Hexagonal B3Bi3N8 from first principles

B3Bi3N8 was built from B3V3N8 (P-6; itself made from Si3N4 by substitution) by replacing V by Bi.

Structure relaxed by PBEsol in the program VASP. Relaxed separately: the machine-learned potential PET-OMAD-S.

Computing times, on virtual CPUs of a shared server
Method | k-points | Work | Runs | Total CPU time
PBEsol (VASP) | 5×5×11 | 5 cells of 14 atoms, relaxed | 40 | 65 min
PET-OMAD-S | n/a | 5 cells of 14 atoms, relaxed, some with phonons and elastic constants | 182 | 1.4 min
This crystal was computed as one of a series. A total includes any relaxation, mostly from another method's geometry, and further runs for band edges, spin states, other properties or references, whose cells and meshes can differ.

A machine-learned potential finds that this structure, once disturbed, distorts and gains at least 387 meV per atom.

The crystal is hexagonal (P-6). Its primitive cell in extended XYZ format, in Å:
14
Lattice="7.7509 0 0 -3.8755 6.7125 0 0 0 3.0974" pbc="T T T"
B -1.003 5.581 1.549
B -0.457 3.053 1.549
B 1.46 4.79 1.549
N 0 4.475 1.549
N 3.875 2.237 0
N -2.521 5.433 1.549
N -0.797 6.364 0
N 2.035 4.221 0
N 0.431 1.813 1.549
N -1.238 2.84 0
N 2.09 6.179 1.549
Bi 1.865 1.56 0
Bi 4.295 4.317 0
Bi 5.467 0.835 0

Bi has 4 N at 2.12 to 2.26 Å; B has 4 N at 1.49 to 1.75 Å.

Property | PBEsol | PET-OMAD-S
Formation energy (eV/atom) | 0.477 | 0.502
Volume per atom (Å³) | 11.51 | 11.49

It has no band gap in PBEsol.

At 0 K, PET-OMAD-S finds it unstable, with imaginary vibration at the zone centre (down to 274i cm⁻¹). In PBEsol it is unstable against its elements.